Relaxed structures: Al4NPAs2

In Al4NPAs2, every Al atom was replaced by Ga or In. Each began in the structure of Al4NPAs2, and the atoms and the lattice relaxed within its symmetry.

Ga4NPAs2 (R3m), held on the lattice of Al4NPAs2, relaxed in PBEsol:
{"group": "R3m", "cell": {"a": 3.754, "c": 37.149}, "sites": [["As", "3a", 0, 0, 0.4439], ["As", "3a", 0, 0, 0.6868], ["Ga", "3a", 0, 0, 0.2421], ["Ga", "3a", 0, 0, 0.5098], ["Ga", "3a", 0, 0, 0.7519], ["Ga", "3a", 0, 0, 0.9942], ["N", "3a", 0, 0, 0.1896], ["P", "3a", 0, 0, 0.9317]]}
